Relaxed structures: Zr3AlC2

In Zr3AlC2, one Al atom in 6 was replaced by In, Sn or Hg. All runs used one cell of 36 atoms, in which the atoms and the lattice relaxed.

Zr3AlC2 (P63/mmc), relaxed in GAM (VASP):
{"group": "P6_3/mmc", "cell": {"a": 3.3, "c": 19.882}, "sites": [["Al", "2b", 0, 0, 0.25], ["C", "4f", "1/3", "2/3", 0.5715], ["Zr", "2a", 0, 0, 0], ["Zr", "4f", "1/3", "2/3", 0.1313]]}

Zr3AlC2 (P63/mmc), relaxed in r2SCAN+D3(BJ)+SOC (our DFT code):
{"group": "P6_3/mmc", "cell": {"a": 3.323, "c": 19.834}, "sites": [["Al", "2b", 0, 0, 0.25], ["C", "4f", "1/3", "2/3", 0.5711], ["Zr", "2a", 0, 0, 0], ["Zr", "4f", "1/3", "2/3", 0.1309]]}

In substituting for Al in Zr3AlC2 (P63/mmc), 1 in 6, relaxed in r2SCAN (our DFT code):
{"group": "P-62m", "cell": {"a": 5.785, "c": 20.014}, "sites": [["Al", "1b", 0, 0, 0.5], ["Al", "2c", "1/3", "2/3", 0], ["Al", "2d", "1/3", "2/3", 0.5], ["C", "6i", 0, 0.3334, 0.3219], ["C", "6i", 0, 0.6671, 0.1806], ["In", "1a", 0, 0, 0], ["Zr", "2e", 0, 0, 0.2513], ["Zr", "4h", "1/3", "2/3", 0.2515], ["Zr", "6i", 0, 0.3352, 0.1219], ["Zr", "6i", 0, 0.6668, 0.3811]]}

In substituting for Al in Zr3AlC2 (P63/mmc), 1 in 6, relaxed in PBEsol (our DFT code):
{"group": "P-62m", "cell": {"a": 5.737, "c": 19.868}, "sites": [["Al", "1b", 0, 0, 0.5], ["Al", "2c", "1/3", "2/3", 0], ["Al", "2d", "1/3", "2/3", 0.5], ["C", "6i", 0, 0.3334, 0.3217], ["C", "6i", 0, 0.6672, 0.1807], ["In", "1a", 0, 0, 0], ["Zr", "2e", 0, 0, 0.2512], ["Zr", "4h", "1/3", "2/3", 0.2514], ["Zr", "6i", 0, 0.335, 0.122], ["Zr", "6i", 0, 0.6667, 0.3808]]}

In substituting for Al in Zr3AlC2 (P63/mmc), 1 in 6, relaxed in GAM (VASP):
{"group": "P-62m", "cell": {"a": 5.729, "c": 20.011}, "sites": [["Al", "1b", 0, 0, 0.5], ["Al", "2c", "1/3", "2/3", 0], ["Al", "2d", "1/3", "2/3", 0.5], ["C", "6i", 0, 0.3334, 0.323], ["C", "6i", 0, 0.6673, 0.1809], ["In", "1a", 0, 0, 0], ["Zr", "2e", 0, 0, 0.252], ["Zr", "4h", "1/3", "2/3", 0.2523], ["Zr", "6i", 0, 0.3365, 0.1222], ["Zr", "6i", 0, 0.6668, 0.3823]]}

In substituting for Al in Zr3AlC2 (P63/mmc), 1 in 6, relaxed in r2SCAN+D3(BJ)+SOC (our DFT code):
{"group": "P-62m", "cell": {"a": 5.763, "c": 19.916}, "sites": [["Al", "1b", 0, 0, 0.5], ["Al", "2c", "1/3", "2/3", 0], ["Al", "2d", "1/3", "2/3", 0.5], ["C", "6i", 0, 0.3334, 0.3221], ["C", "6i", 0, 0.6672, 0.1805], ["In", "1a", 0, 0, 0], ["Zr", "2e", 0, 0, 0.2513], ["Zr", "4h", "1/3", "2/3", 0.2515], ["Zr", "6i", 0, 0.3352, 0.1214], ["Zr", "6i", 0, 0.6667, 0.3816]]}

In substituting for Al in Zr3AlC2 (P63/mmc), 1 in 6, relaxed in HSE06 (our DFT code):
{"group": "P-62m", "cell": {"a": 5.762, "c": 19.962}, "sites": [["Al", "1b", 0, 0, 0.5], ["Al", "2c", "1/3", "2/3", 0], ["Al", "2d", "1/3", "2/3", 0.5], ["C", "6i", 0, 0.3334, 0.3219], ["C", "6i", 0, 0.6671, 0.1808], ["In", "1a", 0, 0, 0], ["Zr", "2e", 0, 0, 0.2514], ["Zr", "4h", "1/3", "2/3", 0.2516], ["Zr", "6i", 0, 0.3351, 0.1224], ["Zr", "6i", 0, 0.6667, 0.3807]]}

Sn substituting for Al in Zr3AlC2 (P63/mmc), 1 in 6, relaxed in r2SCAN (our DFT code):
{"group": "P-62m", "cell": {"a": 5.786, "c": 19.935}, "sites": [["Al", "1b", 0, 0, 0.5], ["Al", "2c", "1/3", "2/3", 0], ["Al", "2d", "1/3", "2/3", 0.5], ["C", "6i", 0, 0.3335, 0.3215], ["C", "6i", 0, 0.6676, 0.1798], ["Sn", "1a", 0, 0, 0], ["Zr", "2e", 0, 0, 0.2505], ["Zr", "4h", "1/3", "2/3", 0.2508], ["Zr", "6i", 0, 0.3353, 0.1205], ["Zr", "6i", 0, 0.6668, 0.381]]}

Sn substituting for Al in Zr3AlC2 (P63/mmc), 1 in 6, relaxed in PBEsol (our DFT code):
{"group": "P-62m", "cell": {"a": 5.737, "c": 19.799}, "sites": [["Al", "1b", 0, 0, 0.5], ["Al", "2c", "1/3", "2/3", 0], ["Al", "2d", "1/3", "2/3", 0.5], ["C", "6i", 0, 0.3334, 0.3212], ["C", "6i", 0, 0.6676, 0.1799], ["Sn", "1a", 0, 0, 0], ["Zr", "2e", 0, 0, 0.2504], ["Zr", "4h", "1/3", "2/3", 0.2506], ["Zr", "6i", 0, 0.3349, 0.1207], ["Zr", "6i", 0, 0.6668, 0.3805]]}

Sn substituting for Al in Zr3AlC2 (P63/mmc), 1 in 6, relaxed in GAM (VASP):
{"group": "P-62m", "cell": {"a": 5.728, "c": 19.938}, "sites": [["Al", "1b", 0, 0, 0.5], ["Al", "2c", "1/3", "2/3", 0], ["Al", "2d", "1/3", "2/3", 0.5], ["C", "6i", 0, 0.3334, 0.3224], ["C", "6i", 0, 0.6678, 0.1801], ["Sn", "1a", 0, 0, 0], ["Zr", "2e", 0, 0, 0.2512], ["Zr", "4h", "1/3", "2/3", 0.2514], ["Zr", "6i", 0, 0.3362, 0.1207], ["Zr", "6i", 0, 0.6668, 0.382]]}

Sn substituting for Al in Zr3AlC2 (P63/mmc), 1 in 6, relaxed in r2SCAN+D3(BJ)+SOC (our DFT code):
{"group": "P-62m", "cell": {"a": 5.764, "c": 19.84}, "sites": [["Al", "1b", 0, 0, 0.5], ["Al", "2c", "1/3", "2/3", 0], ["Al", "2d", "1/3", "2/3", 0.5], ["C", "6i", 0, 0.3335, 0.3216], ["C", "6i", 0, 0.6676, 0.1797], ["Sn", "1a", 0, 0, 0], ["Zr", "2e", 0, 0, 0.2506], ["Zr", "4h", "1/3", "2/3", 0.2508], ["Zr", "6i", 0, 0.3353, 0.1202], ["Zr", "6i", 0, 0.6668, 0.3814]]}

Sn substituting for Al in Zr3AlC2 (P63/mmc), 1 in 6, relaxed in HSE06 (our DFT code):
{"group": "P-62m", "cell": {"a": 5.764, "c": 19.874}, "sites": [["Al", "1b", 0, 0, 0.5], ["Al", "2c", "1/3", "2/3", 0], ["Al", "2d", "1/3", "2/3", 0.5], ["C", "6i", 0, 0.3335, 0.3214], ["C", "6i", 0, 0.6676, 0.1799], ["Sn", "1a", 0, 0, 0], ["Zr", "2e", 0, 0, 0.2505], ["Zr", "4h", "1/3", "2/3", 0.2507], ["Zr", "6i", 0, 0.3352, 0.1209], ["Zr", "6i", 0, 0.6668, 0.3805]]}

Hg substituting for Al in Zr3AlC2 (P63/mmc), 1 in 6, relaxed in r2SCAN (our DFT code):
{"group": "P-62m", "cell": {"a": 5.784, "c": 19.985}, "sites": [["Al", "1b", 0, 0, 0.5], ["Al", "2c", "1/3", "2/3", 0], ["Al", "2d", "1/3", "2/3", 0.5], ["C", "6i", 0, 0.3333, 0.3216], ["C", "6i", 0, 0.6663, 0.1799], ["Hg", "1a", 0, 0, 0], ["Zr", "2e", 0, 0, 0.2509], ["Zr", "4h", "1/3", "2/3", 0.251], ["Zr", "6i", 0, 0.3337, 0.1211], ["Zr", "6i", 0, 0.6667, 0.3809]]}

Hg substituting for Al in Zr3AlC2 (P63/mmc), 1 in 6, relaxed in PBEsol (our DFT code):
{"group": "P-62m", "cell": {"a": 5.735, "c": 19.841}, "sites": [["Al", "1b", 0, 0, 0.5], ["Al", "2c", "1/3", "2/3", 0], ["Al", "2d", "1/3", "2/3", 0.5], ["C", "6i", 0, 0.3333, 0.3214], ["C", "6i", 0, 0.6663, 0.1801], ["Hg", "1a", 0, 0, 0], ["Zr", "2e", 0, 0, 0.2508], ["Zr", "4h", "1/3", "2/3", 0.2509], ["Zr", "6i", 0, 0.3338, 0.1213], ["Zr", "6i", 0, 0.6667, 0.3806]]}

Hg substituting for Al in Zr3AlC2 (P63/mmc), 1 in 6, relaxed in GAM (VASP):
{"group": "P-62m", "cell": {"a": 5.731, "c": 19.996}, "sites": [["Al", "1b", 0, 0, 0.5], ["Al", "2c", "1/3", "2/3", 0], ["Al", "2d", "1/3", "2/3", 0.5], ["C", "6i", 0, 0.3333, 0.3228], ["C", "6i", 0, 0.6664, 0.1805], ["Hg", "1a", 0, 0, 0], ["Zr", "2e", 0, 0, 0.2518], ["Zr", "4h", "1/3", "2/3", 0.2521], ["Zr", "6i", 0, 0.3359, 0.122], ["Zr", "6i", 0, 0.6667, 0.3823]]}

Hg substituting for Al in Zr3AlC2 (P63/mmc), 1 in 6, relaxed in r2SCAN+D3(BJ)+SOC (our DFT code):
{"group": "P-62m", "cell": {"a": 5.761, "c": 19.875}, "sites": [["Al", "1b", 0, 0, 0.5], ["Al", "2c", "1/3", "2/3", 0], ["Al", "2d", "1/3", "2/3", 0.5], ["C", "6i", 0, 0.3333, 0.3216], ["C", "6i", 0, 0.6663, 0.1796], ["Hg", "1a", 0, 0, 0], ["Zr", "2e", 0, 0, 0.2508], ["Zr", "4h", "1/3", "2/3", 0.2509], ["Zr", "6i", 0, 0.3335, 0.1205], ["Zr", "6i", 0, 0.6667, 0.3813]]}

Hg substituting for Al in Zr3AlC2 (P63/mmc), 1 in 6, relaxed in HSE06 (our DFT code):
{"group": "P-62m", "cell": {"a": 5.761, "c": 19.947}, "sites": [["Al", "1b", 0, 0, 0.5], ["Al", "2c", "1/3", "2/3", 0], ["Al", "2d", "1/3", "2/3", 0.5], ["C", "6i", 0, 0.3333, 0.3216], ["C", "6i", 0, 0.6664, 0.1802], ["Hg", "1a", 0, 0, 0], ["Zr", "2e", 0, 0, 0.2511], ["Zr", "4h", "1/3", "2/3", 0.2512], ["Zr", "6i", 0, 0.3338, 0.1218], ["Zr", "6i", 0, 0.6667, 0.3805]]}
